YScGa2O6 (P21/c)

This crystal was modelled from YLuAl2O6 (P21/c; itself made from LaLuO3 by substitution) by replacing Lu by Sc, then replacing Al by Ga.

How was it computed?
VASP relaxed the cell in PBEsol, with PBE PAW potentials (O, Sc_sv, Ga_d, Y_sv), a 520 eV cutoff, Gaussian smearing of 0.1 eV. A copy was also relaxed with the machine-learned potential MACE-MPA-0.

Computing times, on virtual CPUs of a shared server
Method | k-points | One run
PBEsol (VASP) | 8×6×4 | 2.8 min on 12 CPUs
MACE-MPA-0 | n/a | under 1 s on 1 CPU
One run is the wall time to compute the 20-atom cell from scratch, at fixed geometry with those k-points, plus any analysis of its bands, orbitals and charges, which differs between methods.

Where are the atoms?
The crystal is monoclinic (P21/c). Its primitive cell in POSCAR format:
YScGa2O6
1.0
5.3081 0 -0.062
0 5.2926 0
-5.4116 0 8.3619
O Ga Y Sc
12 4 2 2
Direct
0.5822 0.6439 0.9216
0.7715 0.1636 0.9101
0.4178 0.3561 0.0784
0.2285 0.6636 0.5899
0.5822 0.8561 0.4216
0.4178 0.1439 0.5784
0.9021 0.6538 0.7603
0.2285 0.8364 0.0899
0.7715 0.3364 0.4101
0.9021 0.8462 0.2603
0.0979 0.1538 0.7397
0.0979 0.3462 0.2397
0.2353 0.0024 0.2535
0.2353 0.4976 0.7535
0.7647 0.9976 0.7465
0.7647 0.5024 0.2465
0.5 0 0
0.5 0.5 0.5
0 0 0.5
0 0.5 0

What is known of its stability?
At 0 K, MACE-MPA-0 finds it unstable, with imaginary vibration at the zone centre (down to 62i cm⁻¹).

What does the calculation predict?
Property | PBEsol | MACE-MPA-0
Band gap (eV) | 2.27 | n/a
Formation energy (eV/atom) | −2.667 | −2.710
Volume per atom (Å³) | 11.66 | 12.17
Bulk modulus (GPa) | n/a | 138

In PBEsol the gap is direct; the valence edge is mainly O p; the conduction edge is mainly Ga s, O s and O p.